ZrTi2Nb2N5 (I4mm)

The starting structure is that of TiN (Fm-3m), with 2/5 of the Ti replaced by Nb and 1/5 of the Ti replaced by Zr in one ordered arrangement.

How was it computed?
Our DFT code relaxed the cell in r2SCAN, with our DFT code's soft PAW datasets, plane waves to 500 eV, Gaussian smearing of 0.1 eV. That geometry also served for the hybrid HSE06 (our DFT code). A copy was also relaxed with PBEsol (our DFT code).

Computing times, on virtual CPUs of a shared AMD EPYC server
Method | k-points | One run
r2SCAN (our DFT code) | 10×10×10 | 91 s on 1 CPU
r2SCAN (VASP) | 10×10×10 | not given
PBEsol (our DFT code) | 10×10×10 | 69 s on 1 CPU
r2SCAN+D3(BJ) (our DFT code) | 10×10×10 | 64 s on 1 CPU
HSE06 (our DFT code) | 10×10×10 | 3.2 min on 12 CPUs
HSEsol (our DFT code) | 10×10×10 | 91 s on 12 CPUs
One run is the wall time to compute the 10-atom cell from scratch, at fixed geometry with those k-points, plus any analysis of its bands, orbitals and charges, which differs between methods.

HSE06 tends to make a metal's bands too wide and its moments too large, so a GGA is often nearer to measurement. The density of states is a broadened average over interpolated bands, and can be 20% or more from the value at the Fermi level itself.

Where are the atoms?
The crystal is tetragonal (I4mm). Its primitive cell in extended XYZ format, in Å:
10
Lattice="0 -3.0938 0 -3.0938 0 0 -1.5469 -1.5469 -11.0632" pbc="T T T"
N -3.094 -3.094 -2.369
N -1.547 -1.547 -4.426
N -3.094 -3.094 -6.541
N -1.547 -1.547 -8.831
N -3.094 -3.094 -11.01
Ti -3.094 -3.094 -4.513
Ti -1.547 -1.547 -6.519
Zr -3.094 -3.094 -8.738
Nb -3.094 -3.094 -0.176
Nb -1.547 -1.547 -2.191

What does the calculation predict?
Property | Method and value
Formation energy (eV/atom) | r2SCAN gives −1.597, PBEsol gives −1.600
Volume per atom (Å³) | r2SCAN gives 10.59, PBEsol gives 10.36
Bulk modulus (GPa) | PBEsol gives 298
Density of states at E_F (states/eV per atom) | r2SCAN gives 0.40, HSE06 gives 0.33, PBEsol gives 0.40

It has no band gap in r2SCAN, and the states at the Fermi level are mainly Ti d and Nb d. It has none in HSE06 or HSEsol either.

What is known of its stability?
At 0 K, PBEsol finds no imaginary vibration at the zone centre, though the machine-learned potential PET-OMAD-S finds it unstable, with imaginary vibration in a supercell of 40 atoms (down to 137i cm⁻¹).